Relaxed structures: Hf4AuZn3

In Hf4AuZn3, one Hf atom in 16 (next to 2 Au, 6 Hf and 5 Zn) was replaced by Sc, Ti or Zr. All runs used one cell of 32 atoms, in which the atoms and the lattice relaxed.

Hf4AuZn3 (Pmm2), relaxed in r2SCAN:
{"group": "Pmm2", "cell": {"a": 3.3, "b": 4.155, "c": 10.792}, "sites": [["Au", "1a", 0, 0, 0.7293], ["Hf", "1a", 0, 0, 0.0026], ["Hf", "1b", 0, 0.5, 0.3222], ["Hf", "1c", 0.5, 0, 0.4933], ["Hf", "1d", 0.5, 0.5, 0.8288], ["Zn", "1b", 0, 0.5, 0.5836], ["Zn", "1c", 0.5, 0, 0.2294], ["Zn", "1d", 0.5, 0.5, 0.0921]]}

Hf4AuZn3 (Pmm2), relaxed in PBEsol:
{"group": "Pmm2", "cell": {"a": 3.255, "b": 4.141, "c": 10.742}, "sites": [["Au", "1b", 0, 0.5, 0.729], ["Hf", "1a", 0, 0, 0.3233], ["Hf", "1b", 0, 0.5, 0.0017], ["Hf", "1c", 0.5, 0, 0.8295], ["Hf", "1d", 0.5, 0.5, 0.4924], ["Zn", "1a", 0, 0, 0.5838], ["Zn", "1c", 0.5, 0, 0.0923], ["Zn", "1d", 0.5, 0.5, 0.2294]]}

Sc substituting for Hf (next to 2 Au, 6 Hf and 5 Zn) in Hf4AuZn3 (Pmm2), 1 in 16, relaxed in r2SCAN:
{"group": "Fmm2", "cell": {"a": 8.332, "b": 13.227, "c": 21.521}, "sites": [["Au", "8c", 0, 0.1213, 0.0088], ["Au", "8c", 0, 0.13, 0.5119], ["Hf", "4a", 0, 0, 0.1276], ["Hf", "8b", 0.25, 0.25, 0.4606], ["Hf", "8c", 0, 0.1247, 0.8747], ["Hf", "8c", 0, 0.1252, 0.3723], ["Hf", "8c", 0, 0.2492, 0.1289], ["Hf", "8d", 0.2393, 0, 0.4609], ["Hf", "16e", 0.2447, 0.1257, 0.2145], ["Sc", "4a", 0, 0, 0.6251], ["Zn", "4a", 0, 0, 0.2603], ["Zn", "4a", 0, 0, 0.7589], ["Zn", "8b", 0.25, 0.25, 0.3293], ["Zn", "8c", 0, 0.2455, 0.7604], ["Zn", "8d", 0.2485, 0, 0.829], ["Zn", "16e", 0.2478, 0.1269, 0.0835]]}

Sc substituting for Hf (next to 2 Au, 6 Hf and 5 Zn) in Hf4AuZn3 (Pmm2), 1 in 16, relaxed in PBEsol:
{"group": "Fmm2", "cell": {"a": 8.308, "b": 13.045, "c": 21.419}, "sites": [["Au", "8c", 0, 0.1216, 0.0092], ["Au", "8c", 0, 0.1301, 0.5119], ["Hf", "4a", 0, 0, 0.1279], ["Hf", "8b", 0.25, 0.25, 0.4602], ["Hf", "8c", 0, 0.1246, 0.8751], ["Hf", "8c", 0, 0.125, 0.3729], ["Hf", "8c", 0, 0.2493, 0.1293], ["Hf", "8d", 0.2402, 0, 0.4607], ["Hf", "16e", 0.2447, 0.126, 0.214], ["Sc", "4a", 0, 0, 0.6251], ["Zn", "4a", 0, 0, 0.2604], ["Zn", "4a", 0, 0, 0.7587], ["Zn", "8b", 0.25, 0.25, 0.3291], ["Zn", "8c", 0, 0.2453, 0.7606], ["Zn", "8d", 0.2484, 0, 0.8289], ["Zn", "16e", 0.248, 0.1268, 0.0834]]}

Ti substituting for Hf (next to 2 Au, 6 Hf and 5 Zn) in Hf4AuZn3 (Pmm2), 1 in 16, relaxed in r2SCAN:
{"group": "Fmm2", "cell": {"a": 8.288, "b": 13.141, "c": 21.566}, "sites": [["Au", "8c", 0, 0.1195, 0.509], ["Au", "8c", 0, 0.1308, 0.0126], ["Hf", "4a", 0, 0, 0.1293], ["Hf", "8b", 0.25, 0.25, 0.4604], ["Hf", "8c", 0, 0.1249, 0.3751], ["Hf", "8c", 0, 0.1254, 0.8723], ["Hf", "8c", 0, 0.2497, 0.1269], ["Hf", "8d", 0.2372, 0, 0.9607], ["Hf", "16e", 0.2473, 0.1244, 0.7132], ["Ti", "4a", 0, 0, 0.632], ["Zn", "4a", 0, 0, 0.2606], ["Zn", "4a", 0, 0, 0.7597], ["Zn", "8b", 0.25, 0.25, 0.3283], ["Zn", "8c", 0, 0.2472, 0.2595], ["Zn", "8d", 0.2489, 0, 0.3288], ["Zn", "16e", 0.2439, 0.1157, 0.5839]]}

Ti substituting for Hf (next to 2 Au, 6 Hf and 5 Zn) in Hf4AuZn3 (Pmm2), 1 in 16, relaxed in PBEsol:
{"group": "Fmm2", "cell": {"a": 8.26, "b": 12.958, "c": 21.452}, "sites": [["Au", "8c", 0, 0.1191, 0.5096], ["Au", "8c", 0, 0.129, 0.0126], ["Hf", "4a", 0, 0, 0.13], ["Hf", "8b", 0.25, 0.25, 0.4606], ["Hf", "8c", 0, 0.125, 0.3755], ["Hf", "8c", 0, 0.1255, 0.873], ["Hf", "8c", 0, 0.2498, 0.1271], ["Hf", "8d", 0.239, 0, 0.9598], ["Hf", "16e", 0.2467, 0.1244, 0.7127], ["Ti", "4a", 0, 0, 0.632], ["Zn", "4a", 0, 0, 0.2606], ["Zn", "4a", 0, 0, 0.7596], ["Zn", "8b", 0.25, 0.25, 0.3283], ["Zn", "8c", 0, 0.2466, 0.2595], ["Zn", "8d", 0.249, 0, 0.3284], ["Zn", "16e", 0.2445, 0.1165, 0.5838]]}

Zr substituting for Hf (next to 2 Au, 6 Hf and 5 Zn) in Hf4AuZn3 (Pmm2), 1 in 16, relaxed in r2SCAN:
{"group": "Fmm2", "cell": {"a": 8.317, "b": 13.215, "c": 21.587}, "sites": [["Au", "8c", 0, 0.1201, 0.008], ["Au", "8c", 0, 0.1338, 0.5115], ["Hf", "4a", 0, 0, 0.128], ["Hf", "8b", 0.25, 0.25, 0.4598], ["Hf", "8c", 0, 0.1244, 0.875], ["Hf", "8c", 0, 0.1251, 0.3723], ["Hf", "8c", 0, 0.2495, 0.6293], ["Hf", "8d", 0.2347, 0, 0.462], ["Hf", "16e", 0.2493, 0.125, 0.214], ["Zn", "4a", 0, 0, 0.26], ["Zn", "4a", 0, 0, 0.7609], ["Zn", "8b", 0.25, 0.25, 0.3289], ["Zn", "8c", 0, 0.2485, 0.7605], ["Zn", "8d", 0.249, 0, 0.8295], ["Zn", "16e", 0.2467, 0.127, 0.0828], ["Zr", "4a", 0, 0, 0.6273]]}

Zr substituting for Hf (next to 2 Au, 6 Hf and 5 Zn) in Hf4AuZn3 (Pmm2), 1 in 16, relaxed in PBEsol:
{"group": "Fmm2", "cell": {"a": 8.291, "b": 13.029, "c": 21.487}, "sites": [["Au", "8c", 0, 0.1191, 0.0079], ["Au", "8c", 0, 0.1364, 0.5119], ["Hf", "4a", 0, 0, 0.1285], ["Hf", "8b", 0.25, 0.25, 0.459], ["Hf", "8c", 0, 0.1242, 0.8757], ["Hf", "8c", 0, 0.1252, 0.3726], ["Hf", "8c", 0, 0.2491, 0.63], ["Hf", "8d", 0.2313, 0, 0.4623], ["Hf", "16e", 0.2489, 0.1249, 0.2134], ["Zn", "4a", 0, 0, 0.2601], ["Zn", "4a", 0, 0, 0.7608], ["Zn", "8b", 0.25, 0.25, 0.3286], ["Zn", "8c", 0, 0.2479, 0.7606], ["Zn", "8d", 0.2489, 0, 0.8295], ["Zn", "16e", 0.2462, 0.1272, 0.0826], ["Zr", "4a", 0, 0, 0.6275]]}
